Relaxed structures: LaPt6Ge3Si

In LaPt6Ge3Si, one Pt atom in 18 (11-fold site) was replaced by Al, Ni or Au. All runs used one cell of 33 atoms, in which the atoms and the lattice relaxed.

LaPt6Ge3Si (P-6m2), relaxed in BEEF-vdW (VASP):
{"group": "P-6m2", "cell": {"a": 7.322, "c": 4.083}, "sites": [["Ge", "3k", 0.3875, 0.1937, 0.5], ["La", "1a", 0, 0, 0], ["Pt", "3j", 0.5304, 0.0608, 0], ["Pt", "3k", 0.1997, 0.3995, 0.5], ["Si", "1c", "1/3", "2/3", 0]]}

LaPt6Ge3Si (P-6m2), relaxed in HSE06 (our DFT code):
{"group": "P-6m2", "cell": {"a": 7.229, "c": 4.013}, "sites": [["Ge", "3k", 0.3856, 0.1928, 0.5], ["La", "1a", 0, 0, 0], ["Pt", "3j", 0.5308, 0.0616, 0], ["Pt", "3k", 0.2001, 0.4002, 0.5], ["Si", "1c", "1/3", "2/3", 0]]}

Al substituting for Pt (11-fold site) in LaPt6Ge3Si (P-6m2), 1 in 18, relaxed in r2SCAN (our DFT code):
33
Lattice="-3.7119 -6.4292 4.2516 7.1548 0.0088 4.023 -3.5698 6.2007 4.023" pbc="T T T"
Pt 3.682 0.351 3.969
Pt 2.096 2.865 4.029
Si -0.007 4.129 4.027
Si 3.533 -2.123 4.095
La -0.004 -0.045 4.094
Al -1.59 -3.417 4.175
Pt -2.075 2.763 4.153
Pt 1.116 -3.4 4.286
Pt -2.207 -1.557 5.844
Pt 1.435 5.068 5.808
Pt 2.179 -1.296 5.977
Ge -5.154 0.911 6.032
Pt 5.032 -1.343 6.128
Ge -2.205 0.987 6.124
Ge 2.028 1.197 6.075
Ge 5.091 1.152 6.073
Ge -3.509 3.738 6.083
Ge 3.52 3.781 6.07
Pt -1.361 4.877 6.073
Ge 1.444 -5.077 6.249
Pt -3.645 -3.988 6.246
Ge -1.591 -5.324 6.29
Ge 0.035 -2.485 6.342
Pt -0.129 2.36 6.338
Pt -5.112 -1.541 6.397
Pt 3.646 -3.804 6.53
Pt 3.501 0.329 8.012
Pt -3.822 0.432 8.087
Pt 2.109 2.889 8.116
La 3.579 6.162 8.051
Si 3.21 -2.048 8.198
La -0.129 -0.121 8.198
Pt 1.297 -3.49 8.384

Al substituting for Pt (11-fold site) in LaPt6Ge3Si (P-6m2), 1 in 18, relaxed in PBEsol (our DFT code):
33
Lattice="-3.6674 -6.3521 4.1741 7.1364 0.0038 4.0011 -3.5649 6.1822 4.0011" pbc="T T T"
La 0.005 -0.03 4.05
Pt 3.651 0.331 3.97
Pt 2.105 2.875 3.989
La -3.568 6.138 4.01
Al -1.591 -3.353 4.116
Pt -2.058 2.8 4.09
Pt 1.172 -3.361 4.204
Pt -2.201 -1.464 5.823
Pt 1.425 4.984 5.871
Pt 2.16 -1.292 5.953
Ge -5.125 0.991 5.973
Ge 5.089 1.149 6.03
Ge 2.054 1.181 6.014
Ge -3.509 3.731 6.029
Ge 3.544 3.762 6.047
Pt -1.367 4.876 6.03
Pt -3.598 -3.892 6.125
Pt 5.009 -1.342 6.109
Ge -2.151 1.057 6.078
Ge -1.549 -5.231 6.205
Ge 1.446 -5.069 6.156
Pt -0.064 2.404 6.19
Ge 0.016 -2.461 6.261
Pt -5.066 -1.45 6.281
Pt 3.605 -3.765 6.411
Pt -3.767 0.441 8.03
Pt 3.53 0.364 7.96
Si 3.226 -2.01 8.118
La -0.109 -0.085 8.118
Pt 2.102 2.87 8.072
Si -0.052 4.034 8.072
Si -3.648 -2.194 8.163
Pt 1.322 -3.46 8.275

Al substituting for Pt (11-fold site) in LaPt6Ge3Si (P-6m2), 1 in 18, relaxed in BEEF-vdW (VASP):
33
Lattice="-3.73 -6.4606 4.2504 7.2618 0.0026 4.0753 -3.6286 6.2902 4.0753" pbc="T T T"
Pt 3.77 0.341 4.032
Pt 2.101 2.893 4.049
Si 3.602 -2.146 4.143
La 0.019 0.006 4.118
Al -1.616 -3.411 4.192
Pt -2.071 2.798 4.177
Pt 1.173 -3.415 4.283
Pt -2.211 -1.489 5.884
Pt 1.445 5.083 5.905
Pt 2.216 -1.305 6.025
Ge -5.218 0.992 6.102
Ge 2.083 1.221 6.138
Ge 5.174 1.171 6.142
Ge -3.564 3.787 6.147
Ge 3.585 3.823 6.146
Pt -1.404 4.968 6.142
Pt -3.642 -3.967 6.151
Ge -2.189 1.064 6.192
Ge -1.562 -5.321 6.312
Ge 1.483 -5.15 6.268
Pt 5.114 -1.377 6.309
Ge 0.031 -2.491 6.357
Pt -5.153 -1.494 6.434
Pt -0.079 2.444 6.379
Pt 3.684 -3.854 6.575
Pt 3.531 0.367 8.119
Pt -3.847 0.465 8.177
Pt 2.146 2.971 8.235
La 3.605 6.217 8.166
Si -3.732 -2.273 8.316
Si 3.273 -2.039 8.267
La -0.092 -0.096 8.267
Pt 1.319 -3.465 8.416

Al substituting for Pt (11-fold site) in LaPt6Ge3Si (P-6m2), 1 in 18, relaxed in HSE06 (our DFT code):
33
Lattice="-3.6952 -6.4002 4.2014 7.1533 0.0063 3.9985 -3.5712 6.1981 3.9985" pbc="T T T"
Pt 3.661 0.351 3.966
Pt 2.11 2.887 3.991
La -3.576 6.153 4.005
Al -1.592 -3.391 4.134
La -0.001 -0.039 4.06
Pt -2.082 2.787 4.098
Pt 1.137 -3.391 4.232
Pt -2.204 -1.512 5.828
Pt 1.426 5.02 5.84
Pt 2.172 -1.304 5.942
Ge -5.153 0.94 5.989
Ge 5.099 1.149 6.032
Ge 2.039 1.175 6.037
Ge -3.514 3.748 6.035
Ge 3.546 3.786 6.026
Pt -1.368 4.882 6.032
Pt 5.021 -1.347 6.104
Ge -2.173 1.03 6.083
Ge -1.582 -5.29 6.232
Ge 1.442 -5.092 6.183
Pt -3.627 -3.943 6.162
Pt -0.09 2.394 6.223
Ge 0.03 -2.467 6.277
Pt -5.088 -1.496 6.324
Pt 3.627 -3.794 6.438
Pt 3.52 0.334 7.978
Pt -3.799 0.444 8.034
Si 3.228 -2.038 8.132
La -0.126 -0.101 8.132
Pt 2.099 2.868 8.072
Si -0.038 4.066 8.063
Si -3.691 -2.261 8.201
Pt 1.32 -3.477 8.286

Ni substituting for Pt (11-fold site) in LaPt6Ge3Si (P-6m2), 1 in 18, relaxed in r2SCAN (our DFT code):
33
Lattice="-3.6067 -6.2469 4.0239 7.2285 -0.0124 4.0181 -3.625 6.2538 4.0181" pbc="T T T"
Ni -1.463 -3.321 4.022
Pt 1.42 -3.315 4.036
Si -3.558 -2.111 4.022
Si 3.609 -2.094 4.029
La 0.021 0.02 4.011
Pt 3.621 0.373 4.023
Pt -2.139 2.929 4.015
Pt 2.126 2.918 4.006
La -3.633 6.224 4.027
Ge -1.494 -5.016 5.983
Ge 1.53 -5.039 6.042
Pt -3.589 -3.744 5.975
Ge -0.015 -2.441 5.991
Pt -2.166 -1.272 5.992
Pt 2.165 -1.26 6.023
Pt -5.059 -1.24 6.039
Ge -2.104 1.199 6.02
Ge 2.097 1.207 6.035
Ge 5.133 1.196 6.028
Ge 3.605 3.82 6.022
Pt -1.46 5.003 6.028
Pt 1.434 5 6.004
Pt 3.639 -3.749 6.07
Pt 5.069 -1.281 6.087
Ge -5.126 1.239 6.071
Pt -0.011 2.498 6.053
Ge -3.635 3.807 6.079
Pt 1.469 -3.301 8.037
Si -3.614 -2.073 8.033
La 0.003 -0.006 8.04
Pt -3.652 0.433 8.026
Pt 3.589 0.371 8.044
Pt 2.139 2.939 8.051

Ni substituting for Pt (11-fold site) in LaPt6Ge3Si (P-6m2), 1 in 18, relaxed in PBEsol (our DFT code):
33
Lattice="-3.5895 -6.2172 3.9971 7.1942 -0.012 3.9919 -3.6075 6.2243 3.9919" pbc="T T T"
Ni -1.452 -3.307 3.995
Pt 1.415 -3.303 4.006
Si -3.536 -2.104 3.995
Si 3.592 -2.087 4.002
La 0.019 0.017 3.984
Pt 3.597 0.374 3.995
Pt -2.134 2.921 3.991
La -3.614 6.198 4.001
Ge -1.488 -4.99 5.942
Pt -3.575 -3.719 5.945
Ge -0.017 -2.431 5.949
Ge 1.521 -5.016 6.002
Pt 3.619 -3.727 6.026
Pt -2.161 -1.265 5.956
Pt 2.159 -1.259 5.987
Pt 5.037 -1.275 6.038
Pt -5.028 -1.234 5.995
Ge -5.101 1.236 6.034
Ge -2.093 1.197 5.981
Ge 2.087 1.2 5.994
Ge 5.106 1.193 5.989
Pt -0.009 2.494 6.007
Ge -3.62 3.789 6.04
Ge 3.59 3.803 5.984
Pt -1.449 4.977 5.989
Pt 1.421 4.971 5.97
Pt -1.466 -3.312 7.976
Pt 1.462 -3.29 7.985
Si -3.595 -2.062 7.98
La 0.003 -0.006 7.987
Pt -3.63 0.432 7.976
Pt 3.576 0.372 7.99
Pt 2.132 2.919 7.998

Ni substituting for Pt (11-fold site) in LaPt6Ge3Si (P-6m2), 1 in 18, relaxed in BEEF-vdW (VASP):
33
Lattice="-3.6462 -6.3155 4.0713 7.3109 -0.0131 4.0675 -3.6668 6.3249 4.0675" pbc="T T T"
Ni -1.474 -3.36 4.07
Pt 1.451 -3.356 4.084
Si -3.602 -2.131 4.07
Si 3.651 -2.118 4.08
La 0.023 0.023 4.057
Pt 3.661 0.371 4.069
Pt -2.159 2.968 4.067
Pt 2.142 2.95 4.056
La -3.676 6.292 4.079
Ge -1.502 -5.065 6.049
Pt -3.63 -3.785 6.039
Ge 1.547 -5.094 6.115
Ge -0.016 -2.474 6.059
Pt -5.118 -1.25 6.113
Pt -2.188 -1.283 6.057
Pt 2.188 -1.273 6.095
Ge -2.129 1.216 6.092
Ge 2.124 1.224 6.108
Ge 5.185 1.213 6.102
Ge -5.179 1.259 6.149
Pt -0.01 2.527 6.127
Ge 3.645 3.86 6.096
Pt -1.482 5.063 6.102
Pt 1.45 5.056 6.077
Pt 3.681 -3.793 6.151
Pt 5.127 -1.293 6.168
Ge -3.679 3.841 6.158
Pt 1.482 -3.333 8.132
Si -3.654 -2.095 8.127
La 0.004 -0.005 8.138
Pt -3.682 0.43 8.123
Pt 3.625 0.378 8.143
Pt 2.16 2.98 8.148

Ni substituting for Pt (11-fold site) in LaPt6Ge3Si (P-6m2), 1 in 18, relaxed in HSE06 (our DFT code):
33
Lattice="-3.6029 -6.2405 4.0019 7.2167 -0.0099 3.9961 -3.6169 6.2449 3.9961" pbc="T T T"
Ni -1.478 -3.308 4
Pt 1.412 -3.309 4.011
Si -3.55 -2.112 4
Si 3.606 -2.093 4.005
La 0.017 0.02 3.991
Pt 3.615 0.371 4.001
Pt -2.132 2.926 3.993
Ge -1.507 -5.02 5.952
Ge 1.529 -5.037 6.008
Pt -3.587 -3.737 5.954
Pt 3.625 -3.741 6.028
Ge -0.015 -2.424 5.958
Pt -2.168 -1.267 5.968
Pt 2.163 -1.259 5.987
Pt 5.056 -1.277 6.042
Pt -5.049 -1.241 6.009
Ge -5.129 1.227 6.038
Ge -2.094 1.197 5.988
Ge 2.09 1.201 6.001
Ge 5.13 1.194 5.995
Pt -0.006 2.498 6.018
Ge -3.627 3.817 6.044
Ge 3.603 3.823 5.99
Pt -1.451 4.993 5.995
Pt 1.433 4.99 5.972
Pt -1.469 -3.325 7.979
Pt 1.473 -3.302 7.995
Si -3.606 -2.074 7.991
La 0.003 -0.007 7.996
Pt -3.649 0.434 7.985
Pt 3.592 0.368 7.998
Pt 2.141 2.927 8.013
La 3.59 6.208 7.999

Au substituting for Pt (11-fold site) in LaPt6Ge3Si (P-6m2), 1 in 18, relaxed in r2SCAN (our DFT code):
33
Lattice="-3.6452 -6.3136 4.0657 7.2239 0.0335 4.0581 -3.5829 6.2728 4.0581" pbc="T T T"
Pt -3.569 0.369 4.048
Pt -2.116 2.935 4.048
Au -1.54 -3.321 4.063
Pt 1.393 -3.308 4.068
La -0.009 -0.022 4.074
Pt 3.623 0.396 4.07
Ge -5.122 1.136 6.03
Ge -3.549 3.862 6.029
Ge 1.467 -5.058 6.087
Pt -3.617 -3.818 6.114
Pt 3.588 -3.772 6.074
Pt -5.062 -1.316 6.099
Pt -2.169 -1.264 6.111
Pt 2.186 -1.241 6.085
Pt 5.075 -1.241 6.07
Ge -2.115 1.216 6.098
Ge 2.104 1.226 6.086
Ge 5.149 1.23 6.088
Pt 0 2.497 6.095
Ge 3.63 3.869 6.091
Pt -1.386 5.003 6.088
Pt 1.477 5.055 6.082
Ge -1.541 -5.14 6.156
Ge 0.032 -2.415 6.154
Pt 1.473 -3.376 8.136
Pt -1.479 -3.339 8.131
Si -3.622 -2.104 8.125
Si 3.511 -2.034 8.121
La -7.215 -0.025 8.11
La -0.021 0.005 8.121
Pt -3.668 0.404 8.117
Pt 2.146 2.94 8.112
Si 0.005 4.178 8.117

Au substituting for Pt (11-fold site) in LaPt6Ge3Si (P-6m2), 1 in 18, relaxed in PBEsol (our DFT code):
33
Lattice="-3.6215 -6.2726 4.0375 7.191 0.0264 4.0319 -3.5726 6.2408 4.0319" pbc="T T T"
Au -1.515 -3.308 4.036
Pt 1.395 -3.295 4.038
La -0.007 -0.016 4.046
Pt -3.559 0.376 4.02
Pt 3.611 0.389 4.042
Pt -2.105 2.917 4.023
Ge 1.466 -5.033 6.045
Pt 3.573 -3.743 6.039
Pt 2.177 -1.24 6.041
Pt 5.039 -1.244 6.04
Ge -5.101 1.146 5.994
Ge 2.097 1.217 6.046
Ge 5.123 1.219 6.049
Ge -3.544 3.84 5.994
Pt -1.385 4.976 6.049
Pt 1.458 5.015 6.043
Ge -1.529 -5.099 6.109
Pt -3.598 -3.776 6.063
Ge 0.026 -2.403 6.109
Pt -5.032 -1.299 6.062
Pt -2.167 -1.256 6.064
Ge -2.103 1.213 6.058
Pt 0.003 2.495 6.055
Ge 3.612 3.841 6.051
Pt 1.463 -3.354 8.083
Pt -1.467 -3.326 8.073
Si -3.599 -2.087 8.07
Si 3.508 -2.03 8.068
La -0.018 0.006 8.068
Pt -3.645 0.406 8.065
Pt 2.142 2.926 8.062
Si 0.003 4.153 8.065
La 0.006 0.007 12.089

Au substituting for Pt (11-fold site) in LaPt6Ge3Si (P-6m2), 1 in 18, relaxed in BEEF-vdW (VASP):
33
Lattice="-3.6837 -6.3804 4.1193 7.3053 0.0316 4.1126 -3.6253 6.3424 4.1126" pbc="T T T"
Au -1.561 -3.354 4.117
Pt 1.418 -3.343 4.118
La -0.007 -0.015 4.127
Pt -3.614 0.375 4.103
Pt 3.668 0.392 4.124
Pt -2.132 2.968 4.104
Ge -5.174 1.158 6.115
Ge -3.591 3.898 6.109
Ge -1.551 -5.19 6.238
Ge 1.483 -5.113 6.166
Pt -3.658 -3.858 6.193
Pt 3.629 -3.816 6.15
Ge 0.031 -2.449 6.231
Pt -5.119 -1.325 6.181
Pt -2.191 -1.275 6.196
Pt 2.208 -1.256 6.166
Pt 5.132 -1.254 6.154
Ge -2.14 1.232 6.181
Ge 2.134 1.241 6.167
Ge 5.2 1.246 6.17
Pt 0.002 2.525 6.18
Ge 3.671 3.904 6.173
Pt -1.405 5.059 6.17
Pt 1.493 5.108 6.16
Pt -1.502 -3.377 8.24
Pt 1.489 -3.409 8.244
Si -3.661 -2.125 8.233
Si 3.543 -2.051 8.23
La -0.014 0.002 8.23
Pt -3.706 0.403 8.229
Pt 2.169 2.981 8.22
Si 0.004 4.224 8.227
La 0.004 0.005 12.333

Au substituting for Pt (11-fold site) in LaPt6Ge3Si (P-6m2), 1 in 18, relaxed in HSE06 (our DFT code):
33
Lattice="-3.6409 -6.3062 4.0367 7.2161 0.0371 4.0353 -3.5759 6.2678 4.0353" pbc="T T T"
Au -1.53 -3.321 4.036
Pt 1.397 -3.303 4.039
La -0.006 -0.017 4.05
Pt -3.567 0.37 4.025
Pt 3.623 0.398 4.043
Pt -2.11 2.931 4.028
Ge 1.476 -5.057 6.047
Pt 3.582 -3.76 6.037
Pt 2.184 -1.238 6.046
Pt 5.064 -1.236 6.04
Ge -5.125 1.132 5.993
Ge -3.543 3.874 5.994
Pt 1.476 5.051 6.045
Ge -1.551 -5.138 6.113
Pt -3.615 -3.806 6.067
Ge 0.033 -2.397 6.114
Pt -5.053 -1.311 6.062
Pt -2.17 -1.261 6.071
Ge -2.099 1.211 6.061
Ge 2.097 1.222 6.051
Ge 5.152 1.228 6.053
Pt 0.004 2.501 6.062
Ge 3.63 3.878 6.056
Pt -1.381 5 6.053
Pt 1.471 -3.365 8.083
Pt -1.477 -3.335 8.076
Si -3.617 -2.101 8.072
Si 3.506 -2.025 8.072
La -0.018 0.009 8.072
Pt -3.658 0.402 8.069
Pt 2.149 2.945 8.067
Si 0.01 4.181 8.071
La 0.01 0.012 12.094
